Crystal record: Co5NiO8 (F-43m)

Co5NiO8 was modelled from Co5NiS8 (F-43m) by replacing S by O. Under r2SCAN, the cell relaxed in another spin state than its last run found. The relaxed state has a net moment of 17.3 μB per cell, against 21.0, and lies 0.664 eV per cell higher. The last r2SCAN run on this cell left a force of 0.36 eV/Å and a stress of 4.2 GPa, so it isn't at rest in the electronic state that this run found. That state may be a false one, with values that are far off.

How was it computed?
r2SCAN: meta-GGA DFT (VASP), gave the structure
MS0: meta-GGA DFT (VASP), at the r2SCAN geometry

Computing times, on virtual CPUs of a shared Intel Xeon server
Method | k-points | One run
r2SCAN (VASP) | 6×6×6 | not given
r2SCAN (GPAW) | 6×6×6 | 5.1 min on 8 CPUs
MS0 (VASP) | 6×6×6 | not given
One run is the wall time to compute the 14-atom cell from scratch, at fixed geometry with those k-points, plus any analysis of its bands, orbitals and charges, which differs between methods.

r2SCAN tends to overstate a metal's moments. r2SCAN often misses the gap of magnetic compounds like this one. MS0 is the first meta-GGA “made simple”. The density of states is a broadened average over interpolated bands, and can be 20% or more from the value at the Fermi level itself. Bulk Co5NiO8 was computed with parallel spins. At its relaxed geometry under PBEsol, one antiparallel start ends about 25 meV per magnetic atom higher, and no other order was tried. That test may not hold for r2SCAN, which finds much larger moments.

Where are the atoms?
The crystal is cubic (F-43m). Its primitive cell in extended XYZ format, in Å:
14
Lattice="0 4.1147 4.1147 4.1147 0 4.1147 4.1147 4.1147 0" pbc="T T T"
O 3.146 5.084 3.146
O 3.146 3.146 5.084
O 5.084 5.084 5.084
O 5.084 3.146 3.146
O 3.039 1.076 3.039
O 3.039 3.039 1.076
O 1.076 1.076 1.076
O 1.076 3.039 3.039
Co 6.172 6.172 6.172
Co 5.148 3.082 5.148
Co 5.148 5.148 3.082
Co 3.082 3.082 3.082
Co 3.082 5.148 5.148
Ni 0 0 0

What does the calculation predict?
Property | r2SCAN | MS0
Formation energy (eV/atom) | −1.136 | n/a
Spin moment per atom (μB) | 1.50 | 1.42
Volume per atom (Å³) | 9.95 | n/a
Density of states within 0.4 eV of E_F (states/eV per atom) | 0.59 | 0.69

It has no band gap in r2SCAN, and the states at the Fermi level are mainly Co d. The hybrid HSE06 in the program VASP has no result, as it failed a test of convergence. PBEsol+DMFT in the program w2dynamics has no result, as its Monte Carlo chains stayed in different states.